Relaxed structures: Ba2TiSnO6

Biaxial strain was applied to Ba2TiSnO6 in the (100) plane. Positive strain is tensile. The atoms and the rest of the lattice relaxed, so that the only stress is the imposed one.

Ba2TiSnO6 (P4/mmm), -0.8% biaxial strain in the (100) plane, relaxed in PBEsol (VASP):
{"group": "Pmmm", "cell": {"a": 4.035, "b": 4.09, "c": 8.033}, "sites": [["Ba", "2q", 0, 0, 0.2426], ["O", "1b", 0.5, 0, 0], ["O", "1d", 0.5, 0, 0.5], ["O", "1e", 0, 0.5, 0], ["O", "1g", 0, 0.5, 0.5], ["O", "2t", 0.5, 0.5, 0.2406], ["Sn", "1h", 0.5, 0.5, 0.5], ["Ti", "1f", 0.5, 0.5, 0]]}

Ba2TiSnO6 (P4/mmm), +0.8% biaxial strain in the (100) plane, relaxed in PBEsol (VASP):
{"group": "Pmmm", "cell": {"a": 4.046, "b": 4.1, "c": 8.162}, "sites": [["Ba", "2q", 0, 0, 0.2579], ["O", "1b", 0.5, 0, 0], ["O", "1d", 0.5, 0, 0.5], ["O", "1e", 0, 0.5, 0], ["O", "1g", 0, 0.5, 0.5], ["O", "2t", 0.5, 0.5, 0.2598], ["Sn", "1f", 0.5, 0.5, 0], ["Ti", "1h", 0.5, 0.5, 0.5]]}

Ba2TiSnO6 (P4/mmm), +1.6% biaxial strain in the (100) plane, relaxed in PBEsol (VASP):
{"group": "Pmmm", "cell": {"a": 4.026, "b": 4.133, "c": 8.227}, "sites": [["Ba", "2q", 0, 0, 0.2581], ["O", "1b", 0.5, 0, 0], ["O", "1d", 0.5, 0, 0.5], ["O", "1e", 0, 0.5, 0], ["O", "1g", 0, 0.5, 0.5], ["O", "2t", 0.5, 0.5, 0.2601], ["Sn", "1f", 0.5, 0.5, 0], ["Ti", "1h", 0.5, 0.5, 0.5]]}

Ba2TiSnO6 (P4/mmm), +1.6% biaxial strain in the (100) plane, other dimensions held, relaxed in PBEsol (VASP):
{"group": "Pmmm", "cell": {"a": 4.067, "b": 4.133, "c": 8.227}, "sites": [["Ba", "2q", 0, 0, 0.2583], ["O", "1b", 0.5, 0, 0], ["O", "1d", 0.5, 0, 0.5], ["O", "1e", 0, 0.5, 0], ["O", "1g", 0, 0.5, 0.5], ["O", "2t", 0.5, 0.5, 0.2601], ["Sn", "1f", 0.5, 0.5, 0], ["Ti", "1h", 0.5, 0.5, 0.5]]}
